HgSb2F8 (C2/m)

HgSb2F8 was built from ZnBi2F8 (C2/m) by replacing Zn by Hg, then replacing Bi by Sb.

How was it computed?
r2SCAN: meta-GGA DFT (our DFT code), gave the structure
HSE06: hybrid DFT (VASP), at the r2SCAN geometry
PBEsol: plane-wave DFT (our DFT code), relaxed for itself

Computing times, on virtual CPUs of a shared Intel Xeon server
Method | k-points | One run
r2SCAN (our DFT code) | 5×5×6 | 2.5 min on 1 CPU
PBEsol (our DFT code) | 5×5×6 | 1.7 min on 1 CPU
HSE06 (VASP) | 3×3×4 | not given
DSH (VASP) | 3×3×4 | not given
One run is the wall time to compute the 11-atom cell from scratch, at fixed geometry with those k-points, plus any analysis of its bands, orbitals and charges, which differs between methods. One run of DSH (VASP) leaves out the run for its permittivity.

Spin-orbit coupling is left out of the properties listed below, though the crystal holds Hg and Sb.

Where are the atoms?
The crystal is monoclinic (C2/m). Its primitive cell in extended XYZ format, in Å:
11
Lattice="5.0058 -3.5926 -0.0307 5.0058 3.5926 -0.0307 -1.6219 0 4.9871" pbc="T T T"
F 0.294 0 3.482
F 8.096 0 1.444
F 3.801 0 0.38
F 4.589 0 4.546
F 6.222 -2.094 1.153
F 2.167 2.094 3.773
F 2.167 -2.094 3.773
F 6.222 2.094 1.153
Hg 0 0 0
Sb 2.25 0 3.404
Sb 6.139 0 1.522

What does the calculation predict?
Property | Method and value
Band gap (eV) | r2SCAN gives 3.08, HSE06 gives 4.06, PBEsol gives 2.61
Formation energy (eV/atom) | r2SCAN gives −2.222, PBEsol gives −2.053
Volume per atom (Å³) | r2SCAN gives 16.27, PBEsol gives 16.40
Harmonic-mean electron mass (m_e) | r2SCAN gives 1.403, PBEsol gives 1.603
Harmonic-mean hole mass (m_e) | r2SCAN gives 1.85, PBEsol gives 1.82
Mean electronic permittivity | r2SCAN gives 2.92, PBEsol gives 3.17

In r2SCAN the valence edge is mainly F p and Sb s. The hybrid DSH in the program VASP disagrees on the band gap, giving 5.99 eV.

What is known of its stability?
At 0 K, r2SCAN finds no imaginary vibration at the zone centre, though PBEsol finds it unstable against strain.